Relaxed structures: NbW3C2N2

In NbW3C2N2, every W atom was replaced by V or Mo. Each began in the structure of NbW3C2N2, and the atoms and the lattice relaxed within its symmetry.

NbV3C2N2 (Pmm2), held on the lattice of NbW3C2N2, relaxed in PBEsol (Quantum ESPRESSO):
{"group": "Pmm2", "cell": {"a": 2.904, "b": 5.654, "c": 5.022}, "sites": [["C", "2h", 0.5, 0.2461, 0.1618], ["N", "2g", 0, 0.2366, 0.6682], ["Nb", "1d", 0.5, 0.5, 0.5025], ["V", "1a", 0, 0, 0.9957], ["V", "1b", 0, 0.5, 0.0106], ["V", "1c", 0.5, 0, 0.4979]]}
